Relaxed structures: Zr4RuPt3Si4

In Zr4RuPt3Si4, one Si atom in 8 (site 2 of 4) was replaced by As, Sb or Bi. All runs used one cell of 24 atoms, in which the atoms and the lattice relaxed.

As substituting for Si (site 2 of 4) in Zr4RuPt3Si4 (Pm), 1 in 8, relaxed in PBE (VASP):
24
Lattice="-6.6368 3.937 0.001 6.6368 3.937 -0.001 0.001 -3.937 -7.602" pbc="T T T"
Pt -2.367 1.968 -7.232
Pt -2.331 -1.968 -7.114
Si 1.784 -1.968 -6.618
Si 1.758 1.968 -6.622
Zr -0.129 -0.011 -6.219
Zr -0.129 3.948 -6.219
Zr -3.489 -0.03 -5.162
Zr 3.148 0.03 -5.163
As -1.553 1.968 -4.765
Si 5.139 1.968 -4.718
Ru -5.671 1.968 -4.269
Ru 0.962 1.968 -4.254
Pt -0.979 -0.045 -3.241
Pt -0.979 3.982 -3.241
Si 1.535 -0.004 -2.958
Si 1.535 3.941 -2.958
Zr -3.17 1.968 -2.453
Zr 3.455 1.968 -2.472
Zr 0.194 1.968 -1.353
Zr 0.184 5.905 -1.36
Si -1.763 3.918 -0.905
Si 4.874 3.956 -0.906
Pt -4.316 3.921 -0.51
Pt 2.32 3.953 -0.511

Sb substituting for Si (site 2 of 4) in Zr4RuPt3Si4 (Pm), 1 in 8, relaxed in PBE (VASP):
24
Lattice="-6.6773 3.968 -0.0038 6.6773 3.968 0.0038 -0.0044 -3.968 -7.6464" pbc="T T T"
Pt -2.407 1.984 -7.331
Pt -2.348 -1.984 -7.164
Si 1.824 -1.984 -6.655
Si 1.722 1.984 -6.688
Zr -0.114 -0.082 -6.289
Zr -0.114 4.05 -6.289
Zr -3.56 -0.099 -5.203
Zr 3.118 0.099 -5.2
Sb -1.564 1.984 -4.79
Si 5.163 1.984 -4.739
Ru -5.707 1.984 -4.307
Ru 1.057 1.984 -4.259
Pt -0.972 -0.093 -3.231
Pt -0.972 4.061 -3.231
Si 1.537 -0.019 -2.959
Si 1.537 3.987 -2.959
Zr 3.474 1.984 -2.482
Zr -3.233 1.984 -2.412
Zr 0.199 1.984 -1.372
Zr 0.179 5.952 -1.357
Si -1.771 3.943 -0.908
Si 4.906 3.993 -0.905
Pt -4.343 3.95 -0.517
Pt 2.334 3.986 -0.513

Bi substituting for Si (site 2 of 4) in Zr4RuPt3Si4 (Pm), 1 in 8, relaxed in PBE (VASP):
24
Lattice="-6.6894 3.9831 -0.0126 6.6894 3.9831 0.0126 -0.0146 -3.9831 -7.6863" pbc="T T T"
Pt -2.447 1.992 -7.44
Pt -2.361 -1.992 -7.2
Si 1.828 -1.992 -6.69
Si 1.695 1.992 -6.735
Zr -0.117 -0.104 -6.334
Zr -0.117 4.087 -6.334
Zr -3.597 -0.135 -5.24
Zr 3.092 0.135 -5.228
Bi -1.592 1.992 -4.829
Si 5.171 1.992 -4.757
Ru -5.715 1.992 -4.352
Ru 1.118 1.992 -4.265
Pt -0.966 -0.129 -3.217
Pt -0.966 4.112 -3.217
Si 1.537 -0.035 -2.961
Si 1.537 4.018 -2.961
Zr 3.471 1.992 -2.498
Zr -3.248 1.992 -2.399
Zr 0.205 1.992 -1.378
Zr 0.175 5.975 -1.356
Si -1.772 3.947 -0.909
Si 4.918 4.019 -0.897
Pt -4.356 3.96 -0.527
Pt 2.333 4.006 -0.514
